Crystal record: Mg2Ag4Si2SeS7 (Pm)

Mg2Ag4Si2SeS7 was modelled from MgCu2SiSe4 (Pmn21) by replacing Cu by Ag, then replacing 87.5% of the Se by S in an ordered pattern.

How was it computed?
The geometry is from PBEsol (our DFT code, 420 eV cutoff) under symmetry constraints. Single-point runs followed with the hybrid HSE06 (our DFT code). Values from r2SCAN (our DFT code) follow a separate relaxation.

Computing times, on virtual CPUs of a shared AMD EPYC server
Method | k-points | One run
PBEsol (our DFT code) | 4×4×4 | 2 min on 1 CPU
r2SCAN (our DFT code) | 4×4×4 | 2 min on 1 CPU
HSEsol (VASP) | 2×2×2 | not given
HSE06 (our DFT code) | 2×2×2 | 79 s on 1 CPU
One run is the wall time to compute the 16-atom cell from scratch, at fixed geometry with those k-points, plus any analysis of its bands, orbitals and charges, which differs between methods.

The formation energy's elemental references include the S8 molecule.

Where are the atoms?
The crystal is monoclinic (Pm). Its primitive cell in extended XYZ format, in Å:
16
Lattice="7.5834 0 0 0 6.9097 -0.008 0 -0.0075 6.5269" pbc="T T T"
Mg 0 4.439 3.405
Mg 3.792 2.39 0.071
Si 0 2.229 0.084
Si 3.792 4.673 3.366
Ag 1.654 5.69 6.425
Ag 1.952 1.242 3.211
Ag 5.929 5.69 6.425
Ag 5.631 1.242 3.211
S 0 4.176 0.945
S 3.792 2.682 4.141
S 0 2.255 4.473
S 1.737 1.155 0.744
S 2.034 5.748 3.991
S 5.846 1.155 0.744
S 5.55 5.748 3.991
Se 3.792 4.71 1.097

What does the calculation predict?
Band gap (eV): PBEsol gives 1.31, HSE06 gives 2.51, r2SCAN gives 1.85
Formation energy (eV/atom): PBEsol gives −0.644, r2SCAN gives −0.772
Volume per atom (Å³): PBEsol gives 21.38, r2SCAN gives 22.00
Mean static permittivity: PBEsol gives 8.5, r2SCAN gives 7.8

In PBEsol the gap is direct; the valence edge is mainly S p, Se p and Ag d; the conduction edge is mainly Ag s and S s.

What is known of its stability?
At 0 K, PBEsol finds no imaginary vibration at the zone centre. Its PBEsol energy of mixing from MgAg2SiSe4 and MgAg2SiS4 in the Pmn21 structure is +5 meV/atom.